Computed properties of Zr2NbWS8 (Imm2)

Zr2NbWS8 was derived from Zr2NbMoS8 (Imm2; itself made from MoS2 by substitution) by replacing Mo by W.

How was it computed?
r2SCAN+D3(BJ): meta-GGA DFT (our DFT code), gave the structure
HSE06+D3(BJ): hybrid DFT (our DFT code), relaxed for itself
rVV10: plane-wave DFT (our DFT code), relaxed for itself

Computing times, on virtual CPUs of a shared AMD EPYC server
Method | k-points | One run
r2SCAN+D3(BJ) (our DFT code) | 9×9×9 | 2.7 min on 2 CPUs
r2SCAN+D3(BJ) (VASP) | 9×9×9 | not given
rVV10 (our DFT code) | 9×9×9 | 2.9 min on 1 CPU
HSE06+D3(BJ) (our DFT code) | 9×9×9 | 3.3 min on 16 CPUs
One run is the wall time to compute the 12-atom cell from scratch, at fixed geometry with those k-points, plus any analysis of its bands, orbitals and charges, which differs between methods.

The formation energy's elemental references include the S8 molecule. HSE06+D3(BJ) (our DFT code): In tests on layered crystals, this functional made a layer's own lattice about 1% too small, and put the layers about 3% too close. HSE06+D3(BJ) tends to make a metal's bands too wide and its moments too large, so a GGA is often nearer to measurement. The density of states is a broadened average over interpolated bands, and can be 20% or more from the value at the Fermi level itself.

What does the calculation predict?
Formation energy (eV/atom): r2SCAN+D3(BJ) gives −1.342, HSE06+D3(BJ) gives −1.326, rVV10 gives −1.217
Volume per atom (Å³): r2SCAN+D3(BJ) gives 20.56, HSE06+D3(BJ) gives 19.27, rVV10 gives 21.11
Density of states within 0.4 eV of E_F (states/eV per atom): r2SCAN+D3(BJ) gives 0.26, HSE06+D3(BJ) gives 0.16, rVV10 gives 0.33

It has no band gap in r2SCAN+D3(BJ), and the states at the Fermi level are mainly Nb d, W d and S p. It has none in HSE06+D3(BJ) either. The tight-binding model GFN1-xTB disagrees on the density of states within 0.4 eV of E_F, giving 0.62 states/eV per atom.

Where are the atoms?
data_Zr2NbWS8
_symmetry_space_group_name_H-M 'Imm2'
_symmetry_Int_Tables_number 44
_cell_length_a 3.403
_cell_length_b 24.554
_cell_length_c 5.903
_cell_angle_alpha 90
_cell_angle_beta 90
_cell_angle_gamma 90
loop_
_atom_site_label
_atom_site_fract_x
_atom_site_fract_y
_atom_site_fract_z
S1 0 0.0604 0.6728
S2 0 0.3139 0.3268
S3 0 0.1832 0.3433
S4 0 0.4384 0.6578
Zr1 0 0.2551 0.6683
Nb1 0 0 0.3263
W1 0 0.5 0.3358